Relaxed structures: NbRu2Al

In NbRu2Al, every Ru atom was replaced by Fe, Ni or Cu. Each began in the structure of NbRu2Al, and the atoms and the lattice relaxed within its symmetry.

NbFe2Al (Fm-3m), relaxed in PBEsol (VASP):
{"group": "Fm-3m", "cell": {"a": 5.848}, "sites": [["Al", "4a", 0, 0, 0], ["Fe", "8c", 0.25, 0.25, 0.25], ["Nb", "4b", 0, 0, 0.5]]}

NbNi2Al (Fm-3m), relaxed in PBEsol (VASP):
{"group": "Fm-3m", "cell": {"a": 5.925}, "sites": [["Al", "4a", 0, 0, 0], ["Nb", "4b", 0, 0, 0.5], ["Ni", "8c", 0.25, 0.25, 0.25]]}

NbNi2Al (Fm-3m), relaxed in LDA (GPAW):
{"group": "Fm-3m", "cell": {"a": 5.87}, "sites": [["Al", "4a", 0, 0, 0], ["Nb", "4b", 0, 0, 0.5], ["Ni", "8c", 0.25, 0.25, 0.25]]}

NbFe2Al (Fm-3m), held on the lattice of NbRu2Al, spin-polarized, relaxed in PBEsol (VASP):
{"group": "Fm-3m", "cell": {"a": 6.124}, "sites": [["Al", "4a", 0, 0, 0], ["Fe", "8c", 0.25, 0.25, 0.25], ["Nb", "4b", 0, 0, 0.5]]}
